GeV2S4Se2 (P-3m1)

This crystal was built from TiSn2S4Se2 (P-3m1; itself made from SnS2 by substitution) by replacing Sn by V, then replacing Ti by Ge.

Method
The geometry is from rVV10 (our DFT code, 420 eV cutoff) under symmetry constraints. Values from r2SCAN+rVV10 (our DFT code) and vdW-DF2 (VASP) follow a separate relaxation.

Computing times, on virtual CPUs of a shared AMD EPYC server
Method | k-points | One run
rVV10 (our DFT code) | 10×10×2 | 48 s on 1 CPU
vdW-DF2 (VASP) | 10×10×2 | not given
r2SCAN+rVV10 (our DFT code) | 10×10×2 | 39 s on 1 CPU
HSE06 (our DFT code) | 10×10×2 | 1.9 min on 8 CPUs
HSE06 (VASP) | 10×10×2 | not given
PBEsol+DMFT (w2dynamics) | 12×12×2 | not given
One run is the wall time to compute the 9-atom cell from scratch, at fixed geometry with those k-points, plus any analysis of its bands, orbitals and charges, which differs between methods. HSE06 (VASP) takes its exact exchange from every second k-point along each axis. DMFT's k-points and times are for primitive cells, which can have fewer atoms, and one run covers its bands and all the iterations of its loop.

The formation energy's elemental references include the S8 molecule. vdW-DF2 is the second nonlocal van der Waals functional, made for molecules. Bulk GeV2S4Se2 was computed with parallel spins. At its relaxed geometry under rVV10, the lower of two antiparallel starts ends within 15 meV per magnetic atom, so the true order is left open. The geometry comes from the rVV10 functional, which tends to make lattice constants too large, by up to about 3%.

Structure
The crystal is trigonal (P-3m1). Its primitive cell in POSCAR format:
GeV2S4Se2
1.0
3.4111 0 0
-1.7055 2.9541 0
0 0 17.6865
S Ge Se V
4 1 2 2
Direct
0.3333 0.6667 0.0807
0.6667 0.3333 0.2446
0.3333 0.6667 0.7554
0.6667 0.3333 0.9193
0 0 0
0.3333 0.6667 0.4117
0.6667 0.3333 0.5883
0 0 0.3199
0 0 0.6801

Properties
Property | Method and value
Formation energy (eV/atom) | rVV10 gives −0.634, r2SCAN+rVV10 gives −0.774, vdW-DF2 gives −0.613
Spin moment per atom (μB) | rVV10 gives 0.21, r2SCAN+rVV10 gives 0.23, vdW-DF2 gives 0.22
Volume per atom (Å³) | rVV10 gives 19.80, r2SCAN+rVV10 gives 19.40, vdW-DF2 gives 21.82
Bulk modulus (GPa) | rVV10 gives 39, r2SCAN+rVV10 gives 41

It has no band gap in rVV10, and the states at the Fermi level are mainly V d. Dynamical mean-field theory (PBEsol+DMFT in w2dynamics; U = 4.9 eV and J = 0.64 eV on V d; a static U of 3 eV on S p and 3 eV on Se p) describes the paramagnet at 600 K. Such results depend on U and J, and some true Mott insulators stay metals. The paramagnet is a Fermi liquid. It has a mass enhancement of 1.7 and unscreened d moments of up to 0.7 μB.

Stability
At 0 K, rVV10 finds no imaginary vibration at the zone centre.